Relaxed structures: LaAuAsH

Films of LaAuAsH with (11-20) faces were cut to different thicknesses. Each has the bulk's composition, and bare surfaces. Indices refer to the conventional cell of the ordered crystal (P3m1). The in-plane lattice was held at the bulk's, and all atoms relaxed.

The (11-20) surface of LaAuAsH (P3m1), 6.5 Å film, relaxed in PBEsol:
12
Lattice="4.4341 0 0 0 7.5126 0 0 0 17.3379" pbc="T T F"
H 2.739 2.415 5.521
Au 2.496 0.958 6.401
As 2.193 5.994 6.414
La 0.32 3.69 6.555
As 1.933 2.275 8.669
H 0.048 4.708 8.669
Au 2.655 4.79 8.669
La 0.349 7.188 8.669
La 0.32 3.69 10.782
Au 2.496 0.958 10.937
As 2.193 5.994 10.924
H 2.739 2.415 11.817

The (11-20) surface of LaAuAsH (P3m1), 8.7 Å film, relaxed in PBEsol:
16
Lattice="4.4341 0 0 0 7.5126 0 0 0 19.5068" pbc="T T F"
H 3.478 1.981 5.378
Au 2.599 1.015 6.451
As 2.1 6.046 6.482
La 4.373 3.913 6.688
As 1.786 2.425 8.519
La 0.129 7.352 8.575
Au 2.38 4.956 8.829
H 4.2 4.867 8.851
H 4.2 1.111 10.656
Au 2.38 1.199 10.678
La 0.129 3.596 10.931
As 1.786 6.181 10.988
La 4.373 0.157 12.818
As 2.1 2.289 13.024
Au 2.599 4.771 13.056
H 3.478 5.738 14.128

The (11-20) surface of LaAuAsH (P3m1), 10.8 Å film, relaxed in PBEsol:
20
Lattice="4.4341 0 0 0 7.5126 0 0 0 21.6757" pbc="T T F"
H 2.491 2.513 5.511
Au 2.352 0.987 6.284
As 2.124 6.029 6.376
La 0.174 3.736 6.648
As 2.104 2.377 8.634
La 0.172 7.377 8.622
H 4.355 4.879 8.731
Au 2.528 4.953 8.686
Au 2.564 1.111 10.838
H 4.353 1.064 10.838
La 0.171 3.582 10.838
As 1.841 6.169 10.838
H 4.355 4.879 12.944
As 2.104 2.377 13.041
Au 2.528 4.953 12.99
La 0.172 7.377 13.053
La 0.174 3.736 15.027
As 2.124 6.029 15.3
Au 2.352 0.987 15.392
H 2.491 2.513 16.165

The (11-20) surface of LaAuAsH (P3m1), 13.0 Å film, relaxed in PBEsol:
24
Lattice="4.4341 0 0 0 7.5126 0 0 0 23.8447" pbc="T T F"
H 2.451 2.536 5.518
Au 2.322 1.004 6.285
As 2.096 6.047 6.364
La 0.149 3.754 6.638
As 2.077 2.397 8.632
La 0.149 7.391 8.638
H 4.333 4.907 8.698
Au 2.494 4.976 8.674
Au 2.534 1.14 10.836
H 4.318 1.117 10.832
La 0.12 3.637 10.824
As 1.874 6.17 10.849
As 1.874 2.414 12.996
Au 2.534 4.896 13.008
H 4.318 4.874 13.012
La 0.12 7.393 13.021
H 4.333 1.15 15.147
Au 2.494 1.22 15.171
La 0.149 3.635 15.206
As 2.077 6.153 15.212
La 0.149 7.511 17.207
As 2.096 2.291 17.481
Au 2.322 4.76 17.559
H 2.451 6.292 18.326
